Relaxed structures: AgCO3

Superlattices of AgCO3 and AuCO3 were built with (0001) interfaces. Each has n planes of Ag and then n of Au, and n was varied. Indices refer to the conventional cell of the ordered crystal (R-3c). Each stands free: its atoms and lattice relaxed, so the two kinds of layer share one in-plane lattice. The two pure crystals are given unstrained, in the same structure.

AgAuC2O6 (R-3), 1 + 1 superlattice, unstable to distortion according to a learned potential, relaxed in PBEsol (VASP):
{"group": "R-3", "cell": {"a": 4.95, "c": 16.136}, "sites": [["Ag", "3a", 0, 0, 0], ["Au", "3b", 0, 0, 0.5], ["C", "6c", 0, 0, 0.2459], ["O", "18f", 0.0023, 0.7398, 0.7536]]}

AgAuC2O6 (R32), 2 + 2 superlattice, unstable to distortion according to a learned potential, relaxed in PBEsol (VASP):
{"group": "R32", "cell": {"a": 4.956, "c": 32.153}, "sites": [["Ag", "6c", 0, 0, 0.1261], ["Au", "6c", 0, 0, 0.376], ["C", "3a", 0, 0, 0], ["C", "3b", 0, 0, 0.5], ["C", "6c", 0, 0, 0.2519], ["O", "9d", 0, 0.2619, 0], ["O", "9e", 0, 0.2604, 0.5], ["O", "18f", 0.0069, 0.7424, 0.7482]]}

AuCO3 (R-3c), unstable to distortion according to a learned potential, relaxed in PBEsol (VASP):
{"group": "R-3c", "cell": {"a": 4.961, "c": 16.293}, "sites": [["Au", "6b", 0, 0, 0], ["C", "6a", 0, 0, 0.25], ["O", "18e", 0, 0.2614, 0.25]]}
